Tetragonal PtCoAl from first principles

This crystal was derived from PtCuAl (I4mm; itself made from Cu by substitution) by replacing Cu by Co.

The geometry is from PBEsol (VASP, 500 eV cutoff) under symmetry constraints. Values from the machine-learned potential MACE-MPA-0 follow a separate relaxation.

Computing times, on virtual CPUs of a shared server
Method | k-points | One run
PBEsol (VASP) | 13×13×13 | 3.3 min on 1 CPU
MACE-MPA-0 | n/a | under 1 s on 1 CPU
One run is the wall time to compute the 3-atom cell from scratch, at fixed geometry with those k-points, plus any analysis of its bands, orbitals and charges, which differs between methods.

The cell's proportions changed by 35% as it relaxed. The density of states is a broadened average over interpolated bands, and can be 20% or more from the value at the Fermi level itself. The Fermi velocity is from interpolated bands, which at times puts it 10 to 20% too low. The spins were started parallel, and another order may lie lower.

Formation energy (eV/atom): PBEsol gives −0.476, MACE-MPA-0 gives −0.479
Spin moment per atom (μB): PBEsol gives 0.11
Volume per atom (Å³): PBEsol gives 12.71, MACE-MPA-0 gives 13.13
Bulk modulus (GPa): MACE-MPA-0 gives 156
Density of states at E_F (states/eV per atom): PBEsol gives 1.00
Mean Fermi velocity (10⁵ m/s): PBEsol gives 3.0

It has no band gap in PBEsol, and the states at the Fermi level are mainly Co d. With 17×17×17 k-points in place of 13×13×13, PBEsol gives a spin moment per atom of 0.14 μB.

At 0 K, MACE-MPA-0 finds a vibration that is very soft or unstable.

Tetragonal, I4mm (No. 107), with a = 2.759 Å, c = 10.025 Å
Al 2a (0, 0, 0.9906)
Co 2a (0, 0, 0.3448)
Pt 2a (0, 0, 0.6646)